Relaxed structures: Si3N4

The amount of C in Si3N4 was varied, by putting it in place of one N atom (site 1 of 2) in cells of 28 and 14 atoms. In each cell the atoms and the lattice relaxed.

C substituting for N (site 1 of 2) in Si3N4 (P63/m), 6.25% C, spin-polarized, relaxed in PBE (GPAW):
{"group": "P-6", "cell": {"a": 7.747, "c": 5.858}, "sites": [["C", "1f", "2/3", "1/3", 0.5], ["N", "1e", "2/3", "1/3", 0], ["N", "2h", "1/3", "2/3", 0.25], ["N", "3j", 0.0308, 0.6967, 0], ["N", "3k", 0.0362, 0.7086, 0.5], ["N", "6l", 0.3256, 0.03, 0.2474], ["Si", "3j", 0.4048, 0.1759, 0], ["Si", "3k", 0.396, 0.1719, 0.5], ["Si", "6l", 0.1765, 0.7695, 0.2492]]}

C substituting for N (site 1 of 2) in Si3N4 (P63/m), 12.5% C, relaxed in PBE (GPAW):
{"group": "P-6", "cell": {"a": 7.818, "c": 2.908}, "sites": [["C", "1e", "2/3", "1/3", 0], ["N", "1d", "1/3", "2/3", 0.5], ["N", "3j", 0.0346, 0.7021, 0], ["N", "3k", 0.3194, 0.0275, 0.5], ["Si", "3j", 0.3956, 0.1725, 0], ["Si", "3k", 0.1773, 0.769, 0.5]]}
